Relaxed structures: Ag2Cu3Al8

Films of Ag2Cu3Al8 with (110) faces were cut to different thicknesses. Each has the bulk's composition, and bare surfaces. Indices refer to the conventional cell of the ordered crystal (Cmmm). The in-plane lattice was held at the bulk's, and all atoms relaxed.

Ag2Cu3Al8 (Cmmm), relaxed in PBEsol:
{"group": "Cmmm", "cell": {"a": 8.278, "b": 12.1, "c": 4.151}, "sites": [["Ag", "4i", 0, 0.251, 0], ["Al", "4j", 0, 0.1249, 0.5], ["Al", "4j", 0, 0.3834, 0.5], ["Al", "8p", 0.2431, 0.3809, 0], ["Cu", "2a", 0, 0, 0], ["Cu", "4h", 0.2489, 0, 0.5]]}

Ag2Cu3Al8 (Cmmm), relaxed in r2SCAN+SOC:
{"group": "Cmmm", "cell": {"a": 8.299, "b": 12.118, "c": 4.157}, "sites": [["Ag", "4i", 0, 0.2512, 0], ["Al", "4j", 0, 0.1242, 0.5], ["Al", "4j", 0, 0.3833, 0.5], ["Al", "8p", 0.2434, 0.381, 0], ["Cu", "2a", 0, 0, 0], ["Cu", "4h", 0.2498, 0, 0.5]]}

The (110) surface of Ag2Cu3Al8 (Cmmm), 6.8 Å film, relaxed in r2SCAN:
13
Lattice="4.1575 0 0 0 7.3447 0 0 0 18.2386" pbc="T T F"
Al 0 2.771 6.559
Al 2.079 6.135 6.756
Ag 0 0.189 7.215
Cu 2.079 3.837 7.502
Al 2.079 1.447 8.131
Al 0 5.072 8.257
Cu 0 2.66 9.119
Al 0 0.248 9.981
Al 2.079 3.873 10.108
Cu 2.079 1.483 10.736
Ag 0 5.131 11.024
Al 2.079 6.53 11.482
Al 0 2.549 11.679

The (110) surface of Ag2Cu3Al8 (Cmmm), 6.8 Å film, relaxed in PBEsol:
13
Lattice="4.1504 0 0 0 7.331 0 0 0 18.2386" pbc="T T F"
Al 0 2.777 6.551
Al 2.075 6.109 6.725
Ag 0 0.186 7.191
Cu 2.075 3.825 7.522
Al 2.075 1.426 8.128
Al 0 5.078 8.294
Cu 0 2.655 9.119
Al 0 0.232 9.945
Al 2.075 3.884 10.111
Cu 2.075 1.485 10.717
Ag 0 5.125 11.048
Al 2.075 6.532 11.514
Al 0 2.533 11.688

The (110) surface of Ag2Cu3Al8 (Cmmm), 6.8 Å film, relaxed in r2SCAN+SOC:
13
Lattice="4.1574 0 0 0 7.3437 0 0 0 18.2386" pbc="T T F"
Al 0 2.768 6.559
Al 2.079 6.134 6.757
Ag 0 0.187 7.218
Cu 2.079 3.836 7.501
Al 2.079 1.446 8.132
Al 0 5.07 8.256
Cu 0 2.66 9.119
Al 0 0.25 9.983
Al 2.079 3.874 10.107
Cu 2.079 1.484 10.737
Ag 0 5.132 11.02
Al 2.079 6.529 11.481
Al 0 2.551 11.679

The (110) surface of Ag2Cu3Al8 (Cmmm), 13.7 Å film, relaxed in r2SCAN:
26
Lattice="4.1575 0 0 0 7.3447 0 0 0 25.0707" pbc="T T F"
Al 0 2.697 6.59
Al 2.079 6.116 6.708
Ag 0 0.149 7.219
Cu 2.079 3.798 7.442
Al 0 5.013 8.135
Al 2.079 1.431 8.162
Cu 0 2.643 9.236
Al 0 0.226 9.936
Al 2.079 3.9 9.965
Cu 2.079 1.462 10.786
Ag 0 5.166 10.843
Al 0 2.599 11.693
Al 2.079 6.504 11.733
Al 2.079 1.477 13.338
Al 0 5.381 13.378
Ag 0 2.814 14.228
Cu 2.079 6.519 14.285
Al 0 0.41 15.134
Al 2.079 4.08 15.106
Cu 0 5.337 15.835
Al 0 2.968 16.936
Al 2.079 6.549 16.909
Cu 2.079 4.182 17.629
Ag 0 0.487 17.851
Al 2.079 1.864 18.362
Al 0 5.283 18.48

The (110) surface of Ag2Cu3Al8 (Cmmm), 13.7 Å film, relaxed in PBEsol:
26
Lattice="4.1504 0 0 0 7.331 0 0 0 25.0707" pbc="T T F"
Al 0 2.695 6.59
Al 2.075 6.087 6.69
Ag 0 0.143 7.2
Cu 2.075 3.78 7.469
Al 2.075 1.406 8.164
Al 0 5.013 8.161
Cu 0 2.639 9.24
Al 0 0.211 9.919
Al 2.075 3.898 9.983
Cu 2.075 1.454 10.771
Ag 0 5.154 10.854
Al 0 2.585 11.693
Al 2.075 6.492 11.739
Al 2.075 1.473 13.331
Al 0 5.38 13.378
Ag 0 2.811 14.217
Cu 2.075 6.511 14.3
Al 2.075 4.068 15.088
Al 0 0.423 15.152
Cu 0 5.326 15.83
Al 0 2.952 16.91
Al 2.075 6.56 16.907
Cu 2.075 4.185 17.602
Ag 0 0.491 17.871
Al 2.075 1.878 18.38
Al 0 5.27 18.481

The (110) surface of Ag2Cu3Al8 (Cmmm), 13.7 Å film, relaxed in r2SCAN+SOC:
26
Lattice="4.1574 0 0 0 7.3437 0 0 0 25.0707" pbc="T T F"
Al 0 2.695 6.591
Al 2.079 6.118 6.709
Ag 0 0.149 7.224
Cu 2.079 3.798 7.44
Al 0 5.012 8.134
Al 2.079 1.432 8.163
Cu 0 2.643 9.237
Al 0 0.227 9.938
Al 2.079 3.901 9.964
Cu 2.079 1.463 10.787
Ag 0 5.166 10.842
Al 0 2.602 11.694
Al 2.079 6.503 11.732
Al 2.079 1.477 13.339
Al 0 5.377 13.376
Ag 0 2.813 14.229
Cu 2.079 6.516 14.284
Al 0 0.409 15.132
Al 2.079 4.078 15.107
Cu 0 5.336 15.834
Al 0 2.967 16.937
Al 2.079 6.547 16.908
Cu 2.079 4.181 17.63
Ag 0 0.486 17.846
Al 2.079 1.861 18.362
Al 0 5.284 18.48

The (110) surface of Ag2Cu3Al8 (Cmmm), 20.5 Å film, relaxed in r2SCAN:
39
Lattice="4.1575 0 0 0 7.3447 0 0 0 31.9028" pbc="T T F"
Al 0 2.669 6.544
Al 2.079 6.052 6.613
Ag 0 0.108 7.124
Cu 2.079 3.758 7.423
Al 2.079 1.382 8.139
Al 0 4.99 8.119
Cu 0 2.623 9.203
Al 0 0.197 9.87
Al 2.079 3.881 9.938
Cu 2.079 1.433 10.755
Ag 0 5.153 10.823
Al 0 2.596 11.675
Al 2.079 6.476 11.709
Al 2.079 1.454 13.279
Al 0 5.323 13.375
Ag 0 2.787 14.22
Cu 2.079 6.478 14.255
Al 0 0.363 15.017
Al 2.079 4.068 15.086
Cu 0 5.32 15.951
Al 2.079 6.573 16.817
Al 0 2.932 16.886
Cu 2.079 4.162 17.648
Ag 0 0.509 17.683
Al 0 5.317 18.528
Al 2.079 1.841 18.623
Al 0 0.699 20.228
Al 2.079 4.164 20.194
Cu 2.079 1.863 21.148
Ag 0 5.487 21.079
Al 0 3.098 22.033
Al 2.079 6.759 21.965
Cu 0 0.673 22.7
Al 2.079 1.914 23.764
Al 0 5.651 23.784
Cu 2.079 6.883 24.48
Ag 0 3.188 24.779
Al 2.079 4.589 25.289
Al 0 0.627 25.359

The (110) surface of Ag2Cu3Al8 (Cmmm), 20.5 Å film, relaxed in PBEsol:
39
Lattice="4.1504 0 0 0 7.331 0 0 0 31.9028" pbc="T T F"
Al 0 2.668 6.546
Al 2.075 6.025 6.606
Ag 0 0.104 7.109
Cu 2.075 3.741 7.459
Al 2.075 1.359 8.145
Al 0 4.994 8.149
Cu 0 2.623 9.213
Al 0 0.189 9.859
Al 2.075 3.882 9.965
Cu 2.075 1.428 10.751
Ag 0 5.147 10.838
Al 0 2.591 11.683
Al 2.075 6.463 11.724
Al 2.075 1.447 13.283
Al 0 5.309 13.38
Ag 0 2.778 14.218
Cu 2.075 6.46 14.274
Al 0 0.367 15.025
Al 2.075 4.049 15.074
Cu 0 5.31 15.951
Al 2.075 6.572 16.829
Al 0 2.922 16.877
Cu 2.075 4.161 17.628
Ag 0 0.511 17.685
Al 0 5.312 18.523
Al 2.075 1.843 18.62
Al 0 0.699 20.22
Al 2.075 4.157 20.178
Ag 0 5.474 21.065
Cu 2.075 1.861 21.152
Al 2.075 6.738 21.938
Al 0 3.101 22.044
Cu 0 0.667 22.69
Al 2.075 1.93 23.758
Al 0 5.626 23.754
Cu 2.075 6.879 24.444
Ag 0 3.185 24.794
Al 2.075 4.596 25.297
Al 0 0.621 25.357

The (110) surface of Ag2Cu3Al8 (Cmmm), 20.5 Å film, relaxed in r2SCAN+SOC:
39
Lattice="4.1574 0 0 0 7.3437 0 0 0 31.9028" pbc="T T F"
Al 0 2.669 6.545
Al 2.079 6.056 6.618
Ag 0 0.11 7.13
Cu 2.079 3.759 7.423
Al 2.079 1.384 8.141
Al 0 4.99 8.12
Cu 0 2.623 9.205
Al 0 0.198 9.873
Al 2.079 3.881 9.938
Cu 2.079 1.433 10.758
Ag 0 5.153 10.823
Al 0 2.598 11.677
Al 2.079 6.474 11.71
Al 2.079 1.454 13.281
Al 0 5.32 13.375
Ag 0 2.786 14.221
Cu 2.079 6.476 14.256
Al 0 0.363 15.017
Al 2.079 4.066 15.085
Cu 0 5.319 15.951
Al 2.079 6.573 16.817
Al 0 2.932 16.886
Cu 2.079 4.163 17.647
Ag 0 0.509 17.682
Al 0 5.319 18.528
Al 2.079 1.841 18.622
Al 0 0.697 20.226
Al 2.079 4.164 20.192
Cu 2.079 1.862 21.145
Ag 0 5.486 21.079
Al 0 3.097 22.03
Al 2.079 6.758 21.965
Cu 0 0.673 22.698
Al 2.079 1.911 23.762
Al 0 5.649 23.783
Cu 2.079 6.88 24.48
Ag 0 3.185 24.773
Al 2.079 4.583 25.284
Al 0 0.626 25.358
